Relaxed structures: Ba4PBiO

In Ba4PBiO, one Bi atom in 5 was replaced by Se or Sb. All runs used one cell of 35 atoms, in which the atoms and the lattice relaxed.

Ba4PBiO (I4mm), relaxed in r2SCAN+D3(BJ)-ATM (our DFT code):
{"group": "I4mm", "cell": {"a": 5.155, "c": 18.287}, "sites": [["Ba", "2a", 0, 0, 0.6387], ["Ba", "2a", 0, 0, 0.9995], ["Ba", "4b", 0, 0.5, 0.3395], ["Bi", "2a", 0, 0, 0.1939], ["O", "2a", 0, 0, 0.8609], ["P", "2a", 0, 0, 0.4635]]}

Ba4PBiO (I4mm), relaxed in B3PW91 (VASP):
{"group": "I4mm", "cell": {"a": 5.168, "c": 18.355}, "sites": [["Ba", "2a", 0, 0, 0.6378], ["Ba", "2a", 0, 0, 0.9992], ["Ba", "4b", 0, 0.5, 0.3399], ["Bi", "2a", 0, 0, 0.194], ["O", "2a", 0, 0, 0.8615], ["P", "2a", 0, 0, 0.4631]]}

Se substituting for Bi in Ba4PBiO (I4mm), 1 in 5, relaxed in r2SCAN (our DFT code):
{"group": "I4", "cell": {"a": 11.533, "c": 18.212}, "sites": [["Ba", "2a", 0, 0, 0.3628], ["Ba", "2a", 0, 0, 0.9942], ["Ba", "4b", 0, 0.5, 0.1585], ["Ba", "8c", 0.0987, 0.8001, 0.158], ["Ba", "8c", 0.0993, 0.2928, 0.5014], ["Ba", "8c", 0.0996, 0.8008, 0.6648], ["Ba", "8c", 0.1005, 0.3052, 0.8619], ["Bi", "8c", 0.102, 0.3, 0.3066], ["O", "2a", 0, 0, 0.1309], ["O", "8c", 0.0999, 0.2983, 0.6414], ["P", "2a", 0, 0, 0.5386], ["P", "8c", 0.1042, 0.3004, 0.0355], ["Se", "2a", 0, 0, 0.8014]]}

Se substituting for Bi in Ba4PBiO (I4mm), 1 in 5, relaxed in PBEsol (our DFT code):
{"group": "I4", "cell": {"a": 11.365, "c": 17.979}, "sites": [["Ba", "2a", 0, 0, 0.3628], ["Ba", "2a", 0, 0, 0.993], ["Ba", "4b", 0, 0.5, 0.1578], ["Ba", "8c", 0.0985, 0.8001, 0.1576], ["Ba", "8c", 0.0989, 0.2904, 0.501], ["Ba", "8c", 0.0995, 0.8009, 0.6658], ["Ba", "8c", 0.1, 0.305, 0.8627], ["Bi", "8c", 0.1012, 0.2999, 0.3065], ["O", "2a", 0, 0, 0.1294], ["O", "8c", 0.0999, 0.2979, 0.6403], ["P", "2a", 0, 0, 0.5391], ["P", "8c", 0.1054, 0.3005, 0.0365], ["Se", "2a", 0, 0, 0.8016]]}

Se substituting for Bi in Ba4PBiO (I4mm), 1 in 5, relaxed in HSE06 (our DFT code):
{"group": "I4", "cell": {"a": 11.511, "c": 18.178}, "sites": [["Ba", "2a", 0, 0, 0.3626], ["Ba", "2a", 0, 0, 0.9947], ["Ba", "4b", 0, 0.5, 0.1575], ["Ba", "8c", 0.0988, 0.8, 0.1577], ["Ba", "8c", 0.0996, 0.8007, 0.6648], ["Ba", "8c", 0.0999, 0.291, 0.5015], ["Ba", "8c", 0.1005, 0.3064, 0.8627], ["Bi", "8c", 0.102, 0.3001, 0.3065], ["O", "2a", 0, 0, 0.131], ["O", "8c", 0.0998, 0.2981, 0.6409], ["P", "2a", 0, 0, 0.5386], ["P", "8c", 0.1048, 0.3, 0.036], ["Se", "2a", 0, 0, 0.801]]}

Sb substituting for Bi in Ba4PBiO (I4mm), 1 in 5, relaxed in r2SCAN (our DFT code):
{"group": "I4", "cell": {"a": 11.573, "c": 18.338}, "sites": [["Ba", "2a", 0, 0, 0.361], ["Ba", "2a", 0, 0, 0.9993], ["Ba", "4b", 0, 0.5, 0.1605], ["Ba", "8c", 0.0975, 0.2985, 0.5009], ["Ba", "8c", 0.0994, 0.2984, 0.8613], ["Ba", "8c", 0.1, 0.8, 0.1594], ["Ba", "8c", 0.1001, 0.8007, 0.6619], ["Bi", "8c", 0.0998, 0.2998, 0.306], ["O", "2a", 0, 0, 0.1377], ["O", "8c", 0.0996, 0.2996, 0.6394], ["P", "2a", 0, 0, 0.5368], ["P", "8c", 0.1006, 0.3003, 0.0366], ["Sb", "2a", 0, 0, 0.8053]]}

Sb substituting for Bi in Ba4PBiO (I4mm), 1 in 5, relaxed in PBEsol (our DFT code):
{"group": "I4", "cell": {"a": 11.4, "c": 18.114}, "sites": [["Ba", "2a", 0, 0, 0.3616], ["Ba", "2a", 0, 0, 0.9986], ["Ba", "4b", 0, 0.5, 0.1606], ["Ba", "8c", 0.0968, 0.2981, 0.5005], ["Ba", "8c", 0.0994, 0.2982, 0.8621], ["Ba", "8c", 0.1, 0.8, 0.1592], ["Ba", "8c", 0.1001, 0.8008, 0.6622], ["Bi", "8c", 0.0997, 0.2996, 0.306], ["O", "2a", 0, 0, 0.1363], ["O", "8c", 0.0994, 0.2996, 0.6384], ["P", "2a", 0, 0, 0.5375], ["P", "8c", 0.1008, 0.3004, 0.0373], ["Sb", "2a", 0, 0, 0.8053]]}

Sb substituting for Bi in Ba4PBiO (I4mm), 1 in 5, relaxed in r2SCAN+D3(BJ)-ATM (our DFT code):
{"group": "I4", "cell": {"a": 11.518, "c": 18.247}, "sites": [["Ba", "2a", 0, 0, 0.3606], ["Ba", "2a", 0, 0, 0.999], ["Ba", "4b", 0, 0.5, 0.1605], ["Ba", "8c", 0.0976, 0.2983, 0.5006], ["Ba", "8c", 0.0994, 0.2985, 0.861], ["Ba", "8c", 0.1, 0.8, 0.1596], ["Ba", "8c", 0.1, 0.8007, 0.6621], ["Bi", "8c", 0.0998, 0.2998, 0.3061], ["O", "2a", 0, 0, 0.1381], ["O", "8c", 0.0996, 0.2996, 0.6398], ["P", "2a", 0, 0, 0.5365], ["P", "8c", 0.1007, 0.3002, 0.0363], ["Sb", "2a", 0, 0, 0.8055]]}

Sb substituting for Bi in Ba4PBiO (I4mm), 1 in 5, relaxed in HSE06 (our DFT code):
{"group": "I4", "cell": {"a": 11.543, "c": 18.306}, "sites": [["Ba", "2a", 0, 0, 0.3614], ["Ba", "2a", 0, 0, 0.9995], ["Ba", "4b", 0, 0.5, 0.1601], ["Ba", "8c", 0.0972, 0.2979, 0.5011], ["Ba", "8c", 0.0993, 0.2985, 0.8621], ["Ba", "8c", 0.0999, 0.7999, 0.159], ["Ba", "8c", 0.1001, 0.8007, 0.6618], ["Bi", "8c", 0.0998, 0.2997, 0.3059], ["O", "2a", 0, 0, 0.1371], ["O", "8c", 0.0995, 0.2995, 0.6389], ["P", "2a", 0, 0, 0.537], ["P", "8c", 0.1008, 0.3003, 0.0369], ["Sb", "2a", 0, 0, 0.8053]]}

Sb substituting for Bi in Ba4PBiO (I4mm), 1 in 5, relaxed in B3PW91 (VASP):
{"group": "I4", "cell": {"a": 11.549, "c": 18.314}, "sites": [["Ba", "2a", 0, 0, 0.3612], ["Ba", "2a", 0, 0, 0.9993], ["Ba", "4b", 0, 0.5, 0.1602], ["Ba", "8c", 0.0971, 0.2979, 0.5009], ["Ba", "8c", 0.0994, 0.2985, 0.8619], ["Ba", "8c", 0.0999, 0.7999, 0.159], ["Ba", "8c", 0.1001, 0.8006, 0.6619], ["Bi", "8c", 0.0999, 0.2997, 0.306], ["O", "2a", 0, 0, 0.1373], ["O", "8c", 0.0995, 0.2995, 0.6392], ["P", "2a", 0, 0, 0.5367], ["P", "8c", 0.1008, 0.3003, 0.0367], ["Sb", "2a", 0, 0, 0.8054]]}
